Relaxed structures: NiAg3

A uniaxial stress strained NiAg3 along [110]. Positive strain is tensile. Indices refer to the conventional cell of the ordered crystal (P4/mmm). On the cubic axes of the simpler crystal in which Ni and Ag aren't told apart, [110] is of the type <100>. The atoms and the rest of the lattice relaxed, so that the only stress is the imposed one.

NiAg3 (P4/mmm), relaxed in LDA (CP2K):
{"group": "P4/mmm", "cell": {"a": 2.808, "c": 7.445}, "sites": [["Ag", "1b", 0, 0, 0.5], ["Ag", "2h", 0.5, 0.5, 0.226], ["Ni", "1a", 0, 0, 0]]}

NiAg3 (P4/mmm), -0.5% uniaxial strain along [110], relaxed in PBEsol (VASP):
{"group": "Cmmm", "cell": {"a": 3.963, "b": 3.984, "c": 7.594}, "sites": [["Ag", "2d", 0, 0, 0.5], ["Ag", "4l", 0, 0.5, 0.2274], ["Ni", "2a", 0, 0, 0]]}

NiAg3 (P4/mmm), -1% uniaxial strain along [110], relaxed in PBEsol (VASP):
{"group": "Cmmm", "cell": {"a": 3.943, "b": 3.986, "c": 7.622}, "sites": [["Ag", "2d", 0, 0, 0.5], ["Ag", "4l", 0, 0.5, 0.2275], ["Ni", "2a", 0, 0, 0]]}

NiAg3 (P4/mmm), -1.5% uniaxial strain along [110], relaxed in PBEsol (VASP):
{"group": "Cmmm", "cell": {"a": 3.923, "b": 3.99, "c": 7.649}, "sites": [["Ag", "2d", 0, 0, 0.5], ["Ag", "4l", 0, 0.5, 0.2276], ["Ni", "2a", 0, 0, 0]]}

NiAg3 (P4/mmm), -1.5% uniaxial strain along [110], relaxed in LDA (CP2K):
{"group": "Cmmm", "cell": {"a": 3.912, "b": 3.972, "c": 7.541}, "sites": [["Ag", "2d", 0, 0, 0.5], ["Ag", "4l", 0, 0.5, 0.2264], ["Ni", "2a", 0, 0, 0]]}

NiAg3 (P4/mmm), -1.5% uniaxial strain along [110], other dimensions held, relaxed in PBEsol (VASP):
{"group": "Cmmm", "cell": {"a": 3.923, "b": 3.983, "c": 7.563}, "sites": [["Ag", "2d", 0, 0, 0.5], ["Ag", "4l", 0, 0.5, 0.2277], ["Ni", "2a", 0, 0, 0]]}
